Computed properties of SiGe10C3 (Imm2)

SiGe10C3 was derived from SnGe10C3 (Imm2; itself made from Ge by substitution) by replacing Sn by Si.

r2SCAN: meta-GGA DFT (VASP), gave the structure
PBEsol: plane-wave DFT (VASP), relaxed for itself
PET-MAD-S 1.6: machine-learned potential, relaxed for itself

Computing times, on virtual CPUs of a shared Intel Xeon server
Method | k-points | One run
r2SCAN (VASP) | 8×8×8 | 3.4 min on 16 CPUs
PBEsol (VASP) | 8×8×8 | 4.3 min on 12 CPUs
PET-MAD-S 1.6 | n/a | under 1 s on 1 CPU
One run is the wall time to compute the 14-atom cell from scratch, at fixed geometry with those k-points, plus any analysis of its bands, orbitals and charges, which differs between methods.

A machine-learned potential finds that this structure, once disturbed, distorts and gains at least 193 meV per atom. In a related crystal, the density of states within 0.4 eV of E_F still moved on a denser k-mesh. The formation energy's elemental references include diamond-cubic C. The density of states is a broadened average over interpolated bands, and can be 20% or more from the value at the Fermi level itself.

data_SiGe10C3
_symmetry_space_group_name_H-M 'Imm2'
_symmetry_Int_Tables_number 44
_cell_length_a 3.616
_cell_length_b 3.742
_cell_length_c 37.095
_cell_angle_alpha 90
_cell_angle_beta 90
_cell_angle_gamma 90
loop_
_atom_site_label
_atom_site_fract_x
_atom_site_fract_y
_atom_site_fract_z
C1 0 0 0.0043
C2 0 0 0.2881
C3 0 0.5 0.0282
Ge1 0 0.5 0.4766
Ge2 0 0 0.4363
Ge3 0 0 0.8588
Ge4 0 0.5 0.3168
Ge5 0.5 0 0.2589
Ge6 0 0 0.7186
Ge7 0 0.5 0.1775
Ge8 0 0 0.1373
Ge9 0.5 0 0.0962
Ge10 0 0 0.5558
Si1 0.5 0 0.3966

Property | r2SCAN | PBEsol | PET-MAD-S 1.6
Formation energy (eV/atom) | 0.610 | 0.601 | 0.609
Volume per atom (Å³) | 17.93 | 17.76 | 17.87
Density of states within 0.4 eV of E_F (states/eV per atom) | 0.13 | 0.19 | n/a

It has no band gap in r2SCAN, and the states at the Fermi level are mainly Ge p and C p.

At 0 K, PET-MAD-S 1.6 finds it unstable, with imaginary vibration at the zone centre (down to 592i cm⁻¹). In r2SCAN it is unstable against its elements.